Relaxed structures: BP

Hydrostatic pressure was applied to BP. The atoms and the lattice relaxed at each pressure.

BP (F-43m), at 2 GPa, relaxed in PBEsol (VASP):
{"group": "F-43m", "cell": {"a": 4.504}, "sites": [["B", "4a", 0, 0, 0], ["P", "4c", 0.25, 0.25, 0.25]]}

BP (F-43m), at 2 GPa, relaxed in LDA (Quantum ESPRESSO):
{"group": "F-43m", "cell": {"a": 4.467}, "sites": [["B", "4a", 0, 0, 0], ["P", "4c", 0.25, 0.25, 0.25]]}

BP (F-43m), at 2 GPa, relaxed in PBE+D4 (CP2K):
{"group": "F-43m", "cell": {"a": 4.483}, "sites": [["B", "4a", 0, 0, 0], ["P", "4c", 0.25, 0.25, 0.25]]}

BP (F-43m), at 4 GPa, relaxed in PBEsol (VASP):
{"group": "F-43m", "cell": {"a": 4.487}, "sites": [["B", "4a", 0, 0, 0], ["P", "4c", 0.25, 0.25, 0.25]]}

BP (F-43m), at 4 GPa, relaxed in LDA (Quantum ESPRESSO):
{"group": "F-43m", "cell": {"a": 4.451}, "sites": [["B", "4a", 0, 0, 0], ["P", "4c", 0.25, 0.25, 0.25]]}

BP (F-43m), at 4 GPa, relaxed in PBE+D4 (CP2K):
{"group": "F-43m", "cell": {"a": 4.466}, "sites": [["B", "4a", 0, 0, 0], ["P", "4c", 0.25, 0.25, 0.25]]}

BP (F-43m), at 6 GPa, relaxed in LDA (Quantum ESPRESSO):
{"group": "F-43m", "cell": {"a": 4.436}, "sites": [["B", "4a", 0, 0, 0], ["P", "4c", 0.25, 0.25, 0.25]]}

BP (F-43m), at 6 GPa, relaxed in PBE+D4 (CP2K):
{"group": "F-43m", "cell": {"a": 4.45}, "sites": [["B", "4a", 0, 0, 0], ["P", "4c", 0.25, 0.25, 0.25]]}

BP (F-43m), at 8 GPa, relaxed in PBEsol (VASP):
{"group": "F-43m", "cell": {"a": 4.456}, "sites": [["B", "4a", 0, 0, 0], ["P", "4c", 0.25, 0.25, 0.25]]}

BP (F-43m), at 8 GPa, relaxed in LDA (Quantum ESPRESSO):
{"group": "F-43m", "cell": {"a": 4.421}, "sites": [["B", "4a", 0, 0, 0], ["P", "4c", 0.25, 0.25, 0.25]]}

BP (F-43m), at 8 GPa, relaxed in PBE+D4 (CP2K):
{"group": "F-43m", "cell": {"a": 4.435}, "sites": [["B", "4a", 0, 0, 0], ["P", "4c", 0.25, 0.25, 0.25]]}
